Computed properties of La2Zr2O5Te2 (I4/mmm)

The starting structure is a calculated one from the Alexandria database (agm002364389).

How was it computed?
The geometry is from HSE06 (420 eV cutoff) under symmetry constraints. Values from r2SCAN and the machine-learned potential SevenNet-0 follow a separate relaxation.

Computing times, on virtual CPUs of a shared AMD EPYC server
Method | k-points | One run
HSE06 | 6×6×6 | 40 s on 8 CPUs
r2SCAN | 6×6×6 | 64 s on 1 CPU
r2SCAN+D3(BJ)-ATM | 6×6×6 | 38 s on 1 CPU
HISS | 4×4×4 | 59 s on 2 CPUs
SevenNet-0 | n/a | under 1 s on 1 CPU
One run is the wall time to compute the 11-atom cell from scratch, at fixed geometry with those k-points, plus any analysis of its bands, orbitals and charges, which differs between methods. Semilocal runs correct the energies, forces and stresses of HISS for a coarse k-mesh, and a single run's time leaves them out.

Spin-orbit coupling is left out of the properties listed below, though the crystal holds Te.

Where are the atoms?
The crystal is tetragonal (I4/mmm). Its primitive cell in extended XYZ format, in Å:
11
Lattice="0 -4.0947 0 -4.0947 0 0 2.0473 -2.0473 -13.7778" pbc="T T T"
O 0 0 0
O -2.047 -4.095 -11.338
O 0 -2.047 -2.44
O 0 -2.047 -11.338
O -2.047 -4.095 -2.44
Zr -2.047 -2.047 -11.837
Zr 0 -4.095 -1.94
Te -2.047 -2.047 -8.377
Te 0 -4.095 -5.401
La -2.047 -2.047 -4.024
La 0 -4.095 -9.754

La has 4 O at 2.59 and 4 Te at 3.21 Å; Zr has 5 O at 1.94 to 2.11 Å.

What does the calculation predict?
Property | HSE06 | r2SCAN | SevenNet-0
Band gap (eV) | 1.82 | 1.28 | n/a
Formation energy (eV/atom) | −3.048 | −3.141 | −2.848
Volume per atom (Å³) | 21.00 | 21.16 | 20.68
Bulk modulus (GPa) | n/a | n/a | 73
Harmonic-mean electron mass (m_e) | n/a | 0.813 | n/a
Harmonic-mean hole mass (m_e) | n/a | 0.52 | n/a

In HSE06 the gap is direct. PBEsol in a DFT program disagrees on the band gap, giving 0.61 eV.

What is known of its stability?
At 0 K, PBEsol in a DFT program finds no imaginary vibration at the zone centre.